Relaxed structures: Sc4FeBi

Films of Sc4FeBi were cut with (001) or (010) faces. Each has the bulk's composition, and bare surfaces. Indices refer to the conventional cell of the ordered crystal (C2/c). The in-plane lattice was held at the bulk's, and all atoms relaxed.

Sc4FeBi (C2/c), relaxed in PBEsol:
{"group": "C2/c", "cell": {"a": 8.277, "b": 12.365, "c": 5.549, "beta": 111.78}, "sites": [["Bi", "4e", 0, 0.3699, 0.25], ["Fe", "4e", 0, 0.0002, 0.25], ["Sc", "8f", 0.106, 0.1595, 0.5605], ["Sc", "8f", 0.2293, 0.4284, 0.8595]]}

The (001) surface of Sc4FeBi (C2/c), 10.3 Å film, relaxed in r2SCAN:
24
Lattice="7.5298 0.0162 0 -2.8558 6.9673 0 0 0 22.6817" pbc="T T F"
Sc 5.889 1.324 6.609
Sc 4.871 5.764 7.071
Bi 1.801 5.659 7.408
Fe 0.511 1.092 7.575
Sc 3.137 2.989 8.142
Sc -0.115 3.453 8.369
Sc 2.409 0.007 9.014
Sc 6.748 0.568 9.489
Fe 1.501 2.201 9.957
Bi 5.168 4.786 10.11
Sc 2.069 4.7 10.619
Sc 3.821 2.14 11.061
Sc -0.334 3.07 11.621
Sc 1.419 0.511 12.063
Bi 5.849 0.441 12.572
Fe 1.987 3.009 12.725
Sc 4.269 4.659 13.192
Sc 1.078 5.203 13.667
Sc 3.602 1.758 14.312
Sc 0.35 2.221 14.54
Fe 2.976 4.118 15.106
Bi -1.169 6.518 15.274
Sc 3.291 6.43 15.611
Sc 5.129 3.903 16.072

The (001) surface of Sc4FeBi (C2/c), 10.3 Å film, relaxed in PBEsol:
24
Lattice="7.4396 0.0006 0 -2.8358 6.8779 0 0 0 22.6817" pbc="T T F"
Sc 5.885 1.328 6.636
Sc 4.867 5.696 7.113
Bi 1.807 5.61 7.45
Fe 0.566 1.117 7.65
Sc 3.087 2.913 8.141
Sc -0.106 3.438 8.407
Sc -0.431 6.862 9.073
Sc 6.651 0.557 9.515
Fe 1.463 2.158 9.986
Bi 5.093 4.709 10.112
Sc 2.044 4.657 10.615
Sc 3.775 2.11 11.061
Sc -0.34 3.023 11.621
Sc 1.391 0.475 12.067
Bi 5.782 0.424 12.569
Fe 1.972 2.974 12.696
Sc 4.224 4.576 13.167
Sc 1.03 5.148 13.609
Sc 3.541 1.695 14.274
Sc 0.348 2.22 14.541
Fe 2.868 4.015 15.032
Bi -1.208 6.4 15.231
Sc 3.172 6.314 15.569
Sc 4.989 3.805 16.046

The (010) surface of Sc4FeBi (C2/c), 12.4 Å film, relaxed in r2SCAN:
24
Lattice="8.155 0.0103 0 -1.7126 5.3854 0 0 0 23.1289" pbc="T T F"
Sc 4.939 0.286 6.572
Sc 2.36 2.417 6.572
Bi -0.428 1.346 6.688
Sc 5.221 3.342 7.649
Sc 0.366 4.746 7.649
Fe 3.649 1.352 8.405
Fe 2.793 4.044 8.413
Sc 6.095 0.697 9.35
Sc 1.203 2.006 9.35
Bi -1.284 4.039 10.107
Sc 3.997 2.915 10.43
Sc 1.589 5.174 10.43
Sc -0.081 2.91 12.699
Sc 5.667 5.179 12.699
Bi 2.793 4.044 13.022
Sc 2.018 0.692 13.779
Sc 5.281 2.011 13.779
Fe -0.428 1.346 14.724
Fe -1.284 4.039 14.716
Sc 1.143 3.337 15.48
Sc 4.443 4.751 15.48
Bi 3.649 1.352 16.44
Sc 0.861 0.281 16.557
Sc 6.438 2.422 16.557

The (010) surface of Sc4FeBi (C2/c), 12.4 Å film, relaxed in PBEsol:
24
Lattice="8.0759 -0.0003 0 -1.7029 5.2817 0 0 0 23.1289" pbc="T T F"
Sc 4.872 0.275 6.605
Sc 2.352 2.366 6.605
Bi -0.426 1.32 6.737
Sc 5.185 3.3 7.665
Sc 0.337 4.622 7.665
Fe 3.612 1.32 8.439
Fe 2.761 3.961 8.447
Sc 6.05 0.695 9.378
Sc 1.174 1.946 9.378
Bi -1.277 3.961 10.124
Sc 3.959 2.862 10.436
Sc 1.562 5.06 10.436
Sc -0.079 2.862 12.693
Sc 5.6 5.06 12.693
Bi 2.761 3.961 13.005
Sc 2.013 0.695 13.75
Sc 5.212 1.945 13.75
Fe -0.426 1.32 14.69
Fe -1.277 3.961 14.682
Sc 1.147 3.3 15.464
Sc 4.375 4.622 15.464
Bi 3.612 1.32 16.392
Sc 0.834 0.275 16.524
Sc 6.39 2.365 16.524
